In2ClBr (Amm2)

The starting structure is that of InBr (Cmcm), with half of the Br replaced by Cl in one ordered arrangement.

Method
The geometry is from PBEsol (VASP, 500 eV cutoff) under symmetry constraints. Single-point runs followed with the hybrid HSE06@PBE (GPAW). Values from the machine-learned potential PET-MAD-S 1.6 follow a separate relaxation.

Computing times, on virtual CPUs of a shared server
Method | k-points | One run
PBEsol (VASP) | 9×10×10 | not given
HSE06@PBE (GPAW) | 5×6×6 | 4.5 min on 6 CPUs
PET-MAD-S 1.6 | n/a | under 1 s on 1 CPU
One run is the wall time to compute the 4-atom cell from scratch, at fixed geometry with those k-points, plus any analysis of its bands, orbitals and charges, which differs between methods.

The HSE06@PBE k-mesh misses a band edge, which was reached by a step of 0.28 eV along the PBEsol bands. The formation energy's elemental references include the Br2 molecule. In PBEsol, the conduction edge lies off the points of symmetry and was only roughly located, which at times puts the electron mass 10% or more off. In PBEsol, the valence edge lies off the points of symmetry and was only roughly located, which at times puts the hole mass 10% or more off.

Properties
Property | Method and value
Band gap (eV) | PBEsol gives 0.65, HSE06@PBE gives 1.07
Formation energy (eV/atom) | PBEsol gives −0.763, PET-MAD-S 1.6 gives −0.914
Volume per atom (Å³) | PBEsol gives 28.98, PET-MAD-S 1.6 gives 30.90
Harmonic-mean electron mass (m_e) | PBEsol gives 0.205
Harmonic-mean hole mass (m_e) | PBEsol gives 0.26

In PBEsol the gap is indirect; the valence edge is mainly In s and Br p. In GPAW, PBEsol gives a band gap of 0.57 eV.

Stability
At 0 K, PET-MAD-S 1.6 finds a vibration that is very soft or unstable.

Structure
The crystal is orthorhombic (Amm2). Its primitive cell in extended XYZ format, in Å:
4
Lattice="4.4396 0 0 0 2.1929 5.9542 0 -2.1929 5.9542" pbc="T T T"
Cl 0 0 1.832
Br 2.22 0 10.148
In 0 0 4.659
In 2.22 0 7.177